Crystal record: V3Co4Si (I4/mmm)

V3Co4Si was modelled from Mn3Co4Si (I4/mmm) by replacing Mn by V.

Structure relaxed by PBEsol in the program VASP. Relaxed separately: the machine-learned potential MACE-MPA-0.

Computing times, on virtual CPUs of a shared Intel Xeon server
Method | k-points | One run
PBEsol (VASP) | 10×10×10 | 1.8 min on 2 CPUs
r2SCAN (VASP) | 10×10×10 | 2.5 min on 6 CPUs
MACE-MPA-0 | n/a | under 1 s on 1 CPU
One run is the wall time to compute the 8-atom cell from scratch, at fixed geometry with those k-points, plus any analysis of its bands, orbitals and charges, which differs between methods.

The cell's proportions changed by 25% as it relaxed. The properties listed below are for a state with no moment on Co. The density of states is a broadened average over interpolated bands, and can be 20% or more from the value at the Fermi level itself.

data_V3Co4Si
_symmetry_space_group_name_H-M 'I4/mmm'
_symmetry_Int_Tables_number 139
_cell_length_a 3.685
_cell_length_b 3.685
_cell_length_c 13.045
_cell_angle_alpha 90
_cell_angle_beta 90
_cell_angle_gamma 90
loop_
_atom_site_label
_atom_site_fract_x
_atom_site_fract_y
_atom_site_fract_z
Si1 0 0 0.5
V1 0 0 0
V2 0 0 0.2526
Co1 0 0.5 0.1143

Property | PBEsol | MACE-MPA-0
Formation energy (eV/atom) | −0.367 | −0.304
Volume per atom (Å³) | 11.07 | 11.45
Bulk modulus (GPa) | n/a | 193
Density of states at E_F (states/eV per atom) | 1.16 | n/a

It has no band gap in PBEsol, and the states at the Fermi level are mainly Co d and V d.

At 0 K, MACE-MPA-0 finds no imaginary vibration in a supercell of 32 atoms.